Relaxed structures: B5N2P3

Biaxial strain was applied to B5N2P3 in the (010) plane. Positive strain is tensile. Indices refer to the conventional cell of the ordered crystal (Imm2). The atoms and the rest of the lattice relaxed, so that the only stress is the imposed one.

B5N2P3 (Imm2), +1% biaxial strain in the (010) plane, relaxed in PBE (GPAW):
{"group": "Imm2", "cell": {"a": 3.001, "b": 14.757, "c": 4.26}, "sites": [["B", "2b", 0, 0.5, 0.0403], ["B", "4d", 0, 0.0994, 0.9512], ["B", "4d", 0, 0.3177, 0.033], ["N", "4d", 0, 0.4068, 0.2437], ["P", "2a", 0, 0, 0.2502], ["P", "4d", 0, 0.1991, 0.2518]]}

B5N2P3 (Imm2), +2% biaxial strain in the (010) plane, relaxed in PBE (GPAW):
{"group": "Imm2", "cell": {"a": 3.031, "b": 14.722, "c": 4.302}, "sites": [["B", "2b", 0, 0.5, 0.9599], ["B", "4d", 0, 0.0994, 0.0481], ["B", "4d", 0, 0.3177, 0.9677], ["N", "4d", 0, 0.4068, 0.757], ["P", "2a", 0, 0, 0.7494], ["P", "4d", 0, 0.199, 0.7475]]}

B5N2P3 (Imm2), +3% biaxial strain in the (010) plane, relaxed in PBE (GPAW):
{"group": "Imm2", "cell": {"a": 3.061, "b": 14.689, "c": 4.344}, "sites": [["B", "2b", 0, 0.5, 0.96], ["B", "4d", 0, 0.0995, 0.0473], ["B", "4d", 0, 0.3177, 0.9683], ["N", "4d", 0, 0.4068, 0.7579], ["P", "2a", 0, 0, 0.7491], ["P", "4d", 0, 0.199, 0.747]]}

B5N2P3 (Imm2), +3% biaxial strain in the (010) plane, other dimensions held, relaxed in PBE (GPAW):
{"group": "Imm2", "cell": {"a": 3.061, "b": 14.797, "c": 4.344}, "sites": [["B", "2b", 0, 0.5, 0.9602], ["B", "4d", 0, 0.0994, 0.047], ["B", "4d", 0, 0.3177, 0.9681], ["N", "4d", 0, 0.4068, 0.7581], ["P", "2a", 0, 0, 0.7495], ["P", "4d", 0, 0.199, 0.747]]}
